Relaxed structures: MnNb2O6

A uniaxial stress strained MnNb2O6 along [110]. Positive strain is tensile. The atoms and the rest of the lattice relaxed, so that the only stress is the imposed one.

MnNb2O6 (P42/mnm), -1.6% uniaxial strain along [110], spin-polarized, relaxed in PBEsol (Quantum ESPRESSO):
{"group": "Cmmm", "cell": {"a": 6.59, "b": 6.682, "c": 9.279}, "sites": [["Mn", "2a", 0, 0, 0], ["Mn", "2c", 0, 0.5, 0.5], ["Nb", "4k", 0, 0, 0.3345], ["Nb", "4l", 0, 0.5, 0.1655], ["O", "4g", 0.1935, 0.5, 0], ["O", "4j", 0, 0.1915, 0.5], ["O", "8n", 0, 0.2041, 0.1764], ["O", "8o", 0.2021, 0.5, 0.325]]}

MnNb2O6 (P42/mnm), -0.8% uniaxial strain along [110], spin-polarized, relaxed in PBEsol (Quantum ESPRESSO):
{"group": "Cmmm", "cell": {"a": 6.644, "b": 6.69, "c": 9.245}, "sites": [["Mn", "2a", 0, 0, 0], ["Mn", "2c", 0, 0.5, 0.5], ["Nb", "4k", 0, 0, 0.334], ["Nb", "4l", 0, 0.5, 0.166], ["O", "4g", 0.1924, 0.5, 0], ["O", "4j", 0, 0.1913, 0.5], ["O", "8n", 0, 0.2041, 0.1762], ["O", "8o", 0.2031, 0.5, 0.3244]]}

MnNb2O6 (P42/mnm), +0.8% uniaxial strain along [110], spin-polarized, relaxed in PBEsol (Quantum ESPRESSO):
{"group": "Cmmm", "cell": {"a": 6.704, "b": 6.751, "c": 9.181}, "sites": [["Mn", "2a", 0, 0, 0], ["Mn", "2c", 0, 0.5, 0.5], ["Nb", "4k", 0, 0, 0.3332], ["Nb", "4l", 0, 0.5, 0.1669], ["O", "4h", 0.191, 0, 0.5], ["O", "4i", 0, 0.3102, 0], ["O", "8n", 0, 0.295, 0.3234], ["O", "8o", 0.204, 0, 0.1759]]}

MnNb2O6 (P42/mnm), +1.6% uniaxial strain along [110], spin-polarized, relaxed in PBEsol (Quantum ESPRESSO):
{"group": "Cmmm", "cell": {"a": 6.71, "b": 6.804, "c": 9.153}, "sites": [["Mn", "2a", 0, 0, 0], ["Mn", "2c", 0, 0.5, 0.5], ["Nb", "4k", 0, 0, 0.3328], ["Nb", "4l", 0, 0.5, 0.1673], ["O", "4h", 0.1909, 0, 0.5], ["O", "4i", 0, 0.3116, 0], ["O", "8n", 0, 0.2941, 0.3228], ["O", "8o", 0.2039, 0, 0.1758]]}

MnNb2O6 (P42/mnm), +1.6% uniaxial strain along [110], other dimensions held, spin-polarized, relaxed in PBEsol (Quantum ESPRESSO):
{"group": "Cmmm", "cell": {"a": 6.697, "b": 6.804, "c": 9.212}, "sites": [["Mn", "2a", 0, 0, 0], ["Mn", "2c", 0, 0.5, 0.5], ["Nb", "4k", 0, 0, 0.333], ["Nb", "4l", 0, 0.5, 0.167], ["O", "4h", 0.1908, 0, 0.5], ["O", "4i", 0, 0.312, 0], ["O", "8n", 0, 0.2941, 0.3221], ["O", "8o", 0.2036, 0, 0.1762]]}
